WMoRuO9 (P4mm)

This crystal was modelled from WMoIrO9 (P4mm; itself made from IrO3 by substitution) by replacing Ir by Ru.

How was it computed?
VASP relaxed the cell in PBEsol, with PBE PAW potentials (O, Mo_sv, Ru_pv, W_sv), a 520 eV cutoff, Gaussian smearing of 0.1 eV. A copy was also relaxed with the machine-learned potential SevenNet-0.

Computing times, on virtual CPUs of a shared server
Method | k-points | One run
PBEsol (VASP) | 8×8×3 | 4.5 min on 1 CPU
r2SCAN+rVV10 (VASP) | 8×8×3 | 6.3 min on 2 CPUs
SevenNet-0 | n/a | under 1 s on 1 CPU
One run is the wall time to compute the 12-atom cell from scratch, at fixed geometry with those k-points, plus any analysis of its bands, orbitals and charges, which differs between methods.

A machine-learned potential finds that this structure, once disturbed, distorts and gains at least 16 meV per atom. The density of states is a broadened average over interpolated bands, and can be 20% or more from the value at the Fermi level itself. The orbitals' densities at the program's own Fermi level add up to more than the PBEsol density of states. Two such values in three are over 10% too low, and some by half. A review of the runs doubts the density of states, as the average over energy may be centred away from the program's own Fermi level.

What does the calculation predict?
Method | Formation energy (eV/atom) | Volume per atom (Å³) | Density of states within 0.4 eV of E_F (states/eV per atom)
PBEsol | −1.654 | 13.41 | 0.30
SevenNet-0 | n/a | 14.26 | n/a

It has no band gap in PBEsol, and the states at the Fermi level are mainly O p and Ru d.

What is known of its stability?
At 0 K, SevenNet-0 finds it unstable, with imaginary vibration at the zone centre (down to 192i cm⁻¹).

Where are the atoms?
The crystal is tetragonal (P4mm). Its primitive cell in fractional coordinates:
a, b, c = 3.773, 3.773, 11.305 Å; α, β, γ = 90°, 90°, 90°
O 0.5 0.5 0.0008
O 0 0.5 0.1686
O 0.5 0 0.1686
O 0.5 0.5 0.3343
O 0 0.5 0.4995
O 0.5 0 0.4995
O 0.5 0.5 0.6653
O 0 0.5 0.8324
O 0.5 0 0.8324
Mo 0.5 0.5 0.1677
W 0.5 0.5 0.832
Ru 0.5 0.5 0.499